Crystal record: Co2Ir2Rh (P4/n)

This crystal was built from Ir4Rh (I4/m) by making a 2 + 2 superlattice of Ir and Co (001) planes.

r2SCAN: meta-GGA DFT (VASP), gave the structure
PBEsol: plane-wave DFT (VASP), relaxed for itself

Computing times, on virtual CPUs of a shared Intel Xeon server
Method | k-points | One run
r2SCAN (VASP) | 5×5×4 | not given
PBEsol (VASP) | 5×5×4 | not given
PBEsol+DMFT (w2dynamics) | 6×6×6 | 21 min on 16 CPUs
One run is the wall time to compute the 20-atom cell from scratch, at fixed geometry with those k-points, plus any analysis of its bands, orbitals and charges, which differs between methods. DMFT's k-points and times are for primitive cells, which can have fewer atoms, and one run covers its bands and all the iterations of its loop.

r2SCAN tends to overstate a metal's moments. Bulk Co2Ir2Rh (2 + 2 superlattice) was computed with parallel spins. At its relaxed geometry under PBEsol, one antiparallel start ends about 65 meV per magnetic atom higher, and no other order was tried. That test may not hold for r2SCAN, which finds much larger moments.

Property | Method and value
Formation energy (eV/atom) | r2SCAN gives 0.042, PBEsol gives 0.056
Spin moment per atom (μB) | r2SCAN gives 0.92, PBEsol gives 0.65
Volume per atom (Å³) | r2SCAN gives 13.00, PBEsol gives 12.61

It has no band gap in r2SCAN, and the states at the Fermi level are mainly Co d and Ir d. Dynamical mean-field theory (PBEsol+DMFT in w2dynamics; U = 7.3 eV and J = 0.88 eV on Co d; U = 4.5 eV and J = 0.67 eV on Rh d) describes the paramagnet at 600 K. Such results depend on U and J. The paramagnet is a Fermi liquid. It has a mass enhancement of 1.9 and unscreened d moments of up to 0.8 μB.

At 0 K, the machine-learned potential PET-OMat-S finds no imaginary vibration in a supercell of 80 atoms. In r2SCAN it is unstable against its elements.

The crystal is tetragonal (P4/n). Its primitive cell in POSCAR format:
Co2Ir2Rh
1.0
6.0057 0 0
0 6.0057 0
0 0 7.2077
Rh Co Ir
4 8 8
Direct
0 0 0.0217
0 0 0.4855
0.5 0.5 0.2283
0.5 0.5 0.7645
0.8117 0.5993 0.0099
0.3117 0.0993 0.2401
0.1883 0.4007 0.0099
0.6883 0.9007 0.2401
0.4007 0.8117 0.0099
0.9007 0.3117 0.2401
0.5993 0.1883 0.0099
0.0993 0.6883 0.2401
0.8005 0.599 0.4939
0.3005 0.099 0.7561
0.1995 0.401 0.4939
0.6995 0.901 0.7561
0.401 0.8005 0.4939
0.901 0.3005 0.7561
0.599 0.1995 0.4939
0.099 0.6995 0.7561